Relaxed structures: Ag2CdI4

In Ag2CdI4, a fraction x of the Ag atoms was replaced by Cu. Every composition used one cell of 14 atoms with 4 of these sites, and the atoms and the lattice relaxed.

Ag2CdI4 (I-42m), relaxed in HSE06 (VASP):
{"group": "I-42m", "cell": {"a": 6.613, "c": 12.812}, "sites": [["Ag", "4d", 0, 0.5, 0.25], ["Cd", "2a", 0, 0, 0], ["I", "8i", 0.2478, 0.2478, 0.3791]]}

Ag2CdI4 (started in I-42m), relaxed in PBEsol (GPAW):
{"group": "Fmm2", "cell": {"a": 9.026, "b": 9.029, "c": 12.471}, "sites": [["Ag", "8b", 0.25, 0.25, 0.25], ["Cd", "4a", 0, 0, 0], ["I", "8c", 0, 0.2362, 0.6177], ["I", "8d", 0.2361, 0, 0.3823]]}

CuAg3Cd2I8 (C2), relaxed in PBEsol (GPAW):
{"group": "C2", "cell": {"a": 8.899, "b": 12.405, "c": 8.906, "beta": 90.05}, "sites": [["Ag", "2a", 0, 0.0008, 0], ["Ag", "2a", 0, 0.5007, 0], ["Ag", "2b", 0, 0.4984, 0.5], ["Cd", "4c", 0.248, 0.7499, 0.7456], ["Cu", "2b", 0, 0.0004, 0.5], ["I", "4c", 0.0098, 0.124, 0.7357], ["I", "4c", 0.0214, 0.6343, 0.2505], ["I", "4c", 0.236, 0.8774, 0.486], ["I", "4c", 0.2487, 0.3643, 0.984]]}

CuAg3Cd2I8 (C2), relaxed in r2SCAN (VASP):
{"group": "C2", "cell": {"a": 9.067, "b": 12.621, "c": 9.074, "beta": 90.0}, "sites": [["Ag", "2a", 0, 0.0028, 0], ["Ag", "2b", 0, 0.4981, 0.5], ["Ag", "2b", 0, 0.9996, 0.5], ["Cd", "4c", 0.2473, 0.7501, 0.7555], ["Cu", "2a", 0, 0.4993, 0], ["I", "4c", 0.0051, 0.377, 0.7659], ["I", "4c", 0.0173, 0.8673, 0.2492], ["I", "4c", 0.2344, 0.6209, 0.01], ["I", "4c", 0.2491, 0.1348, 0.511]]}

CuAgCdI4 (C2), relaxed in HSE06 (VASP):
{"group": "C2", "cell": {"a": 9.086, "b": 12.59, "c": 6.425, "beta": 135.0}, "sites": [["Ag", "2b", 0, 0.2501, 0.5], ["Cd", "2a", 0, 0, 0], ["Cu", "2b", 0, 0.75, 0.5], ["I", "4c", 0.2292, 0.6263, 0.4874], ["I", "4c", 0.2418, 0.8736, 0.9709]]}

CuAgCdI4 (C2), relaxed in PBEsol (GPAW):
{"group": "C2", "cell": {"a": 8.814, "b": 12.228, "c": 6.233, "beta": 134.99}, "sites": [["Ag", "2b", 0, 0.25, 0.5], ["Cd", "2a", 0, 0, 0], ["Cu", "2b", 0, 0.75, 0.5], ["I", "4c", 0.2186, 0.6238, 0.9709], ["I", "4c", 0.2478, 0.3762, 0.4665]]}

CuAgCdI4 (C2), relaxed in r2SCAN (VASP):
{"group": "C2", "cell": {"a": 8.976, "b": 12.417, "c": 6.347, "beta": 134.99}, "sites": [["Ag", "2b", 0, 0.7498, 0.5], ["Cd", "2a", 0, 0, 0], ["Cu", "2b", 0, 0.2501, 0.5], ["I", "4c", 0.2219, 0.3748, 0.4751], ["I", "4c", 0.2465, 0.1253, 0.9683]]}

Cu3AgCd2I8 (C2), relaxed in PBEsol (GPAW):
{"group": "C2", "cell": {"a": 8.643, "b": 12.296, "c": 8.656, "beta": 90.05}, "sites": [["Ag", "2a", 0, 0.998, 0], ["Cd", "4c", 0.2493, 0.25, 0.2538], ["Cu", "2a", 0, 0.5018, 0], ["Cu", "2b", 0, 0.5009, 0.5], ["Cu", "2b", 0, 0.9987, 0.5], ["I", "4c", 0.0139, 0.3833, 0.7508], ["I", "4c", 0.0232, 0.8705, 0.2644], ["I", "4c", 0.2382, 0.6296, 0.0197], ["I", "4c", 0.2479, 0.1169, 0.5165]]}

Cu3AgCd2I8 (C2), relaxed in r2SCAN (VASP):
{"group": "C2", "cell": {"a": 8.772, "b": 12.517, "c": 8.786, "beta": 90.03}, "sites": [["Ag", "2a", 0, 0.9976, 0], ["Cd", "4c", 0.2487, 0.25, 0.255], ["Cu", "2a", 0, 0.5029, 0], ["Cu", "2b", 0, 0.5008, 0.5], ["Cu", "2b", 0, 0.998, 0.5], ["I", "4c", 0.0098, 0.3853, 0.751], ["I", "4c", 0.0191, 0.8716, 0.2654], ["I", "4c", 0.2376, 0.6286, 0.0153], ["I", "4c", 0.2475, 0.1148, 0.5128]]}

Cu2CdI4 (Fmm2), relaxed in HSE06 (VASP):
{"group": "Fmm2", "cell": {"a": 8.754, "b": 8.757, "c": 12.583}, "sites": [["Cd", "4a", 0, 0, 0], ["Cu", "8b", 0.25, 0.25, 0.25], ["I", "8c", 0, 0.2391, 0.6315], ["I", "8d", 0.2391, 0, 0.3684]]}

Cu2CdI4 (Fmm2), relaxed in PBEsol (GPAW):
{"group": "Fmm2", "cell": {"a": 8.529, "b": 8.532, "c": 12.245}, "sites": [["Cd", "4a", 0, 0, 0], ["Cu", "8b", 0.25, 0.25, 0.25], ["I", "8c", 0, 0.2305, 0.6298], ["I", "8d", 0.2304, 0, 0.3701]]}

Cu2CdI4 (Fmm2), relaxed in r2SCAN (VASP):
{"group": "Fmm2", "cell": {"a": 8.642, "b": 8.651, "c": 12.457}, "sites": [["Cd", "4a", 0, 0, 0], ["Cu", "8b", 0.25, 0.25, 0.2501], ["I", "8c", 0, 0.2344, 0.6315], ["I", "8d", 0.2343, 0, 0.3684]]}
